Relaxed structures: BeSe

In BeSe, a fraction x of the Se atoms was replaced by S. Every composition used one cell of 16 atoms with 8 of these sites, and the atoms and the lattice relaxed.

BeSe (F-43m), relaxed in PBEsol (VASP):
{"group": "F-43m", "cell": {"a": 5.135}, "sites": [["Be", "4a", 0, 0, 0], ["Se", "4d", 0.25, 0.25, 0.75]]}

Be8Se5S3 (I-4m2), relaxed in PBEsol (VASP):
{"group": "I-4m2", "cell": {"a": 7.107, "c": 10.048}, "sites": [["Be", "8i", 0, 0.2422, 0.3716], ["Be", "8i", 0, 0.2506, 0.8679], ["S", "2d", 0, 0.5, 0.75], ["S", "4e", 0, 0, 0.2499], ["Se", "2c", 0, 0.5, 0.25], ["Se", "8g", 0.2499, 0.2499, 0]]}

Be2SeS (P-4m2), relaxed in PBEsol (VASP):
{"group": "P-4m2", "cell": {"a": 3.528, "c": 4.985}, "sites": [["Be", "2g", 0, 0.5, 0.2359], ["S", "1b", 0.5, 0.5, 0], ["Se", "1d", 0, 0, 0.5]]}

Be8SeS7 (F-43m), relaxed in PBEsol (VASP):
{"group": "F-43m", "cell": {"a": 9.757}, "sites": [["Be", "16e", 0.1213, 0.1213, 0.1213], ["Be", "16e", 0.1253, 0.1253, 0.6253], ["S", "4d", 0.25, 0.25, 0.75], ["S", "24f", 0, 0, 0.25], ["Se", "4c", 0.25, 0.25, 0.25]]}

BeS (F-43m), relaxed in PBEsol (VASP):
{"group": "F-43m", "cell": {"a": 4.841}, "sites": [["Be", "4a", 0, 0, 0], ["S", "4d", 0.25, 0.25, 0.75]]}
